Relaxed structures: InGa3N4

One point defect at a time was put into InGa3N4: N vacancy (site 1 of 4); N vacancy (site 2 of 4). The perfect cell has 32 atoms. Its lattice was held, and the atoms relaxed.

A neutral N vacancy (site 1 of 4) in InGa3N4 (P3m1), 32-atom cell, spin-polarized, relaxed in PBE (VASP):
{"group": "P3m1", "cell": {"a": 6.61, "c": 10.834}, "sites": [["Ga", "1a", 0, 0, 0.2736], ["Ga", "1a", 0, 0, 0.7374], ["Ga", "1c", "2/3", "1/3", 0.4986], ["Ga", "3d", 0.0006, 0.5003, 0.7395], ["Ga", "3d", 0.1679, 0.3357, 0.5005], ["Ga", "3d", 0.5009, 0.0018, 0.2566], ["In", "1c", "2/3", "1/3", 0.9965], ["In", "3d", 0.1541, 0.3081, 0.0003], ["N", "1a", 0, 0, 0.5534], ["N", "1c", "2/3", "1/3", 0.3158], ["N", "1c", "2/3", "1/3", 0.7943], ["N", "3d", 0.0045, 0.5023, 0.077], ["N", "3d", 0.1666, 0.3331, 0.7944], ["N", "3d", 0.1676, 0.3351, 0.3156], ["N", "3d", 0.5002, 0.0003, 0.5556]]}

A neutral N vacancy (site 2 of 4) in InGa3N4 (P3m1), 32-atom cell, relaxed in PBE (VASP):
{"group": "P3m1", "cell": {"a": 6.61, "c": 10.834}, "sites": [["Ga", "1a", 0, 0, 0.4981], ["Ga", "1b", "1/3", "2/3", 0.2591], ["Ga", "1b", "1/3", "2/3", 0.7266], ["Ga", "3d", 0.3324, 0.1662, 0.7386], ["Ga", "3d", 0.3327, 0.1664, 0.2597], ["Ga", "3d", 0.5007, 0.0015, 0.5009], ["In", "1a", 0, 0, 0.9995], ["In", "3d", 0.0005, 0.5003, 0.9972], ["N", "1a", 0, 0, 0.3168], ["N", "1a", 0, 0, 0.7962], ["N", "1b", "1/3", "2/3", 0.08], ["N", "3d", 0.001, 0.5005, 0.3187], ["N", "3d", 0.002, 0.501, 0.7928], ["N", "3d", 0.3316, 0.1658, 0.5567], ["N", "3d", 0.3345, 0.1673, 0.0803]]}
